Relaxed structures: In2ScPd3

In In2ScPd3, a fraction x of the Pd atoms was replaced by Ag. Every composition used one cell of 12 atoms with 6 of these sites, and the atoms and the lattice relaxed.

In2ScPd3 (P4/mmm), relaxed in r2SCAN (VASP):
{"group": "P4/mmm", "cell": {"a": 3.328, "c": 9.572}, "sites": [["In", "2g", 0, 0, 0.3325], ["Pd", "1d", 0.5, 0.5, 0.5], ["Pd", "2h", 0.5, 0.5, 0.1623], ["Sc", "1a", 0, 0, 0]]}

In2ScAgPd2 (I4mm), relaxed in PBEsol (VASP):
{"group": "I4mm", "cell": {"a": 4.754, "c": 19.014}, "sites": [["Ag", "2a", 0, 0, 0.25], ["Ag", "2a", 0, 0, 0.5811], ["In", "4b", 0, 0.5, 0.1647], ["In", "4b", 0, 0.5, 0.3367], ["Pd", "2a", 0, 0, 0.0758], ["Pd", "2a", 0, 0, 0.421], ["Pd", "2a", 0, 0, 0.7556], ["Pd", "2a", 0, 0, 0.9194], ["Sc", "4b", 0, 0.5, 0.4972]]}

In2ScAg2Pd (I4/mmm), relaxed in PBEsol (VASP):
{"group": "I4/mmm", "cell": {"a": 4.93, "c": 18.497}, "sites": [["Ag", "2a", 0, 0, 0], ["Ag", "2b", 0, 0, 0.5], ["Ag", "4e", 0, 0, 0.3308], ["In", "8g", 0, 0.5, 0.0867], ["Pd", "4e", 0, 0, 0.1746], ["Sc", "4d", 0, 0.5, 0.25]]}

In4Sc2Ag5Pd (I4mm), relaxed in PBEsol (VASP):
{"group": "I4mm", "cell": {"a": 5.024, "c": 18.219}, "sites": [["Ag", "2a", 0, 0, 0.0799], ["Ag", "2a", 0, 0, 0.2488], ["Ag", "2a", 0, 0, 0.4178], ["Ag", "2a", 0, 0, 0.5796], ["Ag", "2a", 0, 0, 0.7546], ["In", "4b", 0, 0.5, 0.1648], ["In", "4b", 0, 0.5, 0.3354], ["Pd", "2a", 0, 0, 0.9242], ["Sc", "4b", 0, 0.5, 0.4974]]}

In2ScAg3 (P4/mmm), relaxed in r2SCAN (VASP):
{"group": "P4/mmm", "cell": {"a": 3.674, "c": 9.034}, "sites": [["Ag", "1d", 0.5, 0.5, 0.5], ["Ag", "2h", 0.5, 0.5, 0.1606], ["In", "2g", 0, 0, 0.3322], ["Sc", "1a", 0, 0, 0]]}

In2ScAg3 (P4/mmm), relaxed in PBEsol (VASP):
{"group": "P4/mmm", "cell": {"a": 3.615, "c": 9.014}, "sites": [["Ag", "1d", 0.5, 0.5, 0.5], ["Ag", "2h", 0.5, 0.5, 0.1607], ["In", "2g", 0, 0, 0.3315], ["Sc", "1a", 0, 0, 0]]}
